Relaxed structures: Cu3SbS4

In Cu3SbS4, every Sb atom was replaced by V or Ta. Each began in the structure of Cu3SbS4, and the atoms and the lattice relaxed within its symmetry.

Cu3SbS4 (P-43m), relaxed in LDA (GPAW):
{"group": "P-43m", "cell": {"a": 5.285}, "sites": [["Cu", "3c", 0, 0.5, 0.5], ["S", "4e", 0.2675, 0.2675, 0.2675], ["Sb", "1a", 0, 0, 0]]}

Cu3SbS4 (P-43m), relaxed in revTPSS (VASP):
{"group": "P-43m", "cell": {"a": 5.38}, "sites": [["Cu", "3c", 0, 0.5, 0.5], ["S", "4e", 0.2649, 0.2649, 0.2649], ["Sb", "1a", 0, 0, 0]]}

Cu3SbS4 (P-43m), relaxed in TM (VASP):
{"group": "P-43m", "cell": {"a": 5.347}, "sites": [["Cu", "3c", 0, 0.5, 0.5], ["S", "4e", 0.2648, 0.2648, 0.2648], ["Sb", "1a", 0, 0, 0]]}

Cu3SbS4 (P-43m), relaxed in HSE06 (VASP):
{"group": "P-43m", "cell": {"a": 5.392}, "sites": [["Cu", "3c", 0, 0.5, 0.5], ["S", "4e", 0.2559, 0.2559, 0.2559], ["Sb", "1a", 0, 0, 0]]}

Cu3SbS4 (P-43m), relaxed in optB88-vdW (SIESTA):
{"group": "P-43m", "cell": {"a": 5.474}, "sites": [["Cu", "3c", 0, 0.5, 0.5], ["S", "4e", 0.2679, 0.2679, 0.2679], ["Sb", "1a", 0, 0, 0]]}

Cu3VS4 (P-43m), relaxed in r2SCAN (VASP):
{"group": "P-43m", "cell": {"a": 5.214}, "sites": [["Cu", "3c", 0, 0.5, 0.5], ["S", "4e", 0.2435, 0.2435, 0.2435], ["V", "1a", 0, 0, 0]]}

Cu3VS4 (P-43m), relaxed in PBEsol (VASP):
{"group": "P-43m", "cell": {"a": 5.171}, "sites": [["Cu", "3c", 0, 0.5, 0.5], ["S", "4e", 0.2447, 0.2447, 0.2447], ["V", "1a", 0, 0, 0]]}

Cu3VS4 (P-43m), relaxed in LDA (GPAW):
{"group": "P-43m", "cell": {"a": 5.122}, "sites": [["Cu", "3c", 0, 0.5, 0.5], ["S", "4e", 0.2451, 0.2451, 0.2451], ["V", "1a", 0, 0, 0]]}

Cu3VS4 (P-43m), relaxed in revTPSS (VASP):
{"group": "P-43m", "cell": {"a": 5.219}, "sites": [["Cu", "3c", 0, 0.5, 0.5], ["S", "4e", 0.2439, 0.2439, 0.2439], ["V", "1a", 0, 0, 0]]}

Cu3VS4 (P-43m), relaxed in TM (VASP):
{"group": "P-43m", "cell": {"a": 5.193}, "sites": [["Cu", "3c", 0, 0.5, 0.5], ["S", "4e", 0.2446, 0.2446, 0.2446], ["V", "1a", 0, 0, 0]]}

Cu3VS4 (P-43m), relaxed in HSE06 (VASP):
{"group": "P-43m", "cell": {"a": 5.249}, "sites": [["Cu", "3c", 0, 0.5, 0.5], ["S", "4e", 0.2384, 0.2384, 0.2384], ["V", "1a", 0, 0, 0]]}

Cu3VS4 (P-43m), relaxed in optB88-vdW (SIESTA):
{"group": "P-43m", "cell": {"a": 5.294}, "sites": [["Cu", "3c", 0, 0.5, 0.5], ["S", "4e", 0.2418, 0.2418, 0.2418], ["V", "1a", 0, 0, 0]]}

Cu3TaS4 (P-43m), relaxed in r2SCAN (VASP):
{"group": "P-43m", "cell": {"a": 5.304}, "sites": [["Cu", "3c", 0, 0.5, 0.5], ["S", "4e", 0.2515, 0.2515, 0.2515], ["Ta", "1a", 0, 0, 0]]}

Cu3TaS4 (P-43m), relaxed in PBEsol (VASP):
{"group": "P-43m", "cell": {"a": 5.258}, "sites": [["Cu", "3c", 0, 0.5, 0.5], ["S", "4e", 0.2534, 0.2534, 0.2534], ["Ta", "1a", 0, 0, 0]]}

Cu3TaS4 (P-43m), relaxed in LDA (GPAW):
{"group": "P-43m", "cell": {"a": 5.207}, "sites": [["Cu", "3c", 0, 0.5, 0.5], ["S", "4e", 0.254, 0.254, 0.254], ["Ta", "1a", 0, 0, 0]]}

Cu3TaS4 (P-43m), relaxed in revTPSS (VASP):
{"group": "P-43m", "cell": {"a": 5.3}, "sites": [["Cu", "3c", 0, 0.5, 0.5], ["S", "4e", 0.2517, 0.2517, 0.2517], ["Ta", "1a", 0, 0, 0]]}

Cu3TaS4 (P-43m), relaxed in TM (VASP):
{"group": "P-43m", "cell": {"a": 5.279}, "sites": [["Cu", "3c", 0, 0.5, 0.5], ["S", "4e", 0.2525, 0.2525, 0.2525], ["Ta", "1a", 0, 0, 0]]}

Cu3TaS4 (P-43m), relaxed in HSE06 (VASP):
{"group": "P-43m", "cell": {"a": 5.351}, "sites": [["Cu", "3c", 0, 0.5, 0.5], ["S", "4e", 0.2476, 0.2476, 0.2476], ["Ta", "1a", 0, 0, 0]]}

Cu3TaS4 (P-43m), relaxed in optB88-vdW (SIESTA):
{"group": "P-43m", "cell": {"a": 5.372}, "sites": [["Cu", "3c", 0, 0.5, 0.5], ["S", "4e", 0.2494, 0.2494, 0.2494], ["Ta", "1a", 0, 0, 0]]}
